Relaxed structures: SrI2

One point defect at a time was put into SrI2: Sr vacancy; I vacancy (3-fold site). The perfect cell has 24 atoms. Its lattice was held, and the atoms relaxed.

A neutral Sr vacancy in SrI2 (Pnma), 24-atom cell, spin-polarized, relaxed in PBE (GPAW):
23
Lattice="0 5.0354 8.5126 0 -5.0354 8.5126 12.5722 0 0" pbc="T T T"
Sr 8.376 1.259 3.144
I 4.963 1.259 3.206
I 1.544 -1.315 3.267
I 7.663 -1.3 5.338
Sr 4.165 -1.229 5.305
I 10.971 1.259 5.332
I 4.526 -3.777 7.4
I 1.373 -1.214 7.432
I 1.373 3.732 7.432
Sr 10.498 -1.29 7.454
I 4.749 1.259 7.465
Sr 10.498 3.807 7.454
I 7.845 -1.238 9.546
I 7.845 3.756 9.546
I 11.135 -3.777 9.592
Sr 2.162 1.259 9.624
I 11.229 1.259 9.586
I 4.977 1.259 11.678
Sr 8.432 1.259 11.666
I 1.544 -1.202 11.78
Sr 4.165 -1.289 13.818
I 11.045 1.259 13.787
I 7.663 -1.218 13.851

A neutral I vacancy (3-fold site) in SrI2 (Pnma), 24-atom cell, spin-polarized, relaxed in PBE (GPAW):
23
Lattice="0 5.0354 8.5126 0 -5.0354 8.5126 12.5722 0 0" pbc="T T T"
I 1.593 -1.255 3.192
I 4.963 1.259 3.164
Sr 8.418 1.259 3.157
I 10.993 1.259 5.306
Sr 4.138 -1.172 5.368
I 7.603 -1.218 5.351
I 4.683 -3.777 7.416
Sr 10.453 -1.244 7.434
Sr 10.453 3.762 7.434
I 1.385 -1.224 7.45
I 1.385 3.742 7.45
Sr 2.14 -3.777 9.594
I 11.23 -3.777 9.574
I 7.866 -1.246 9.565
Sr 2.17 1.259 9.586
I 11.235 1.259 9.596
I 7.866 3.763 9.565
I 1.593 -1.263 11.704
I 4.931 1.259 11.655
Sr 8.372 1.259 11.701
I 10.954 1.259 13.835
Sr 4.138 -1.346 13.881
I 7.603 -1.3 13.864
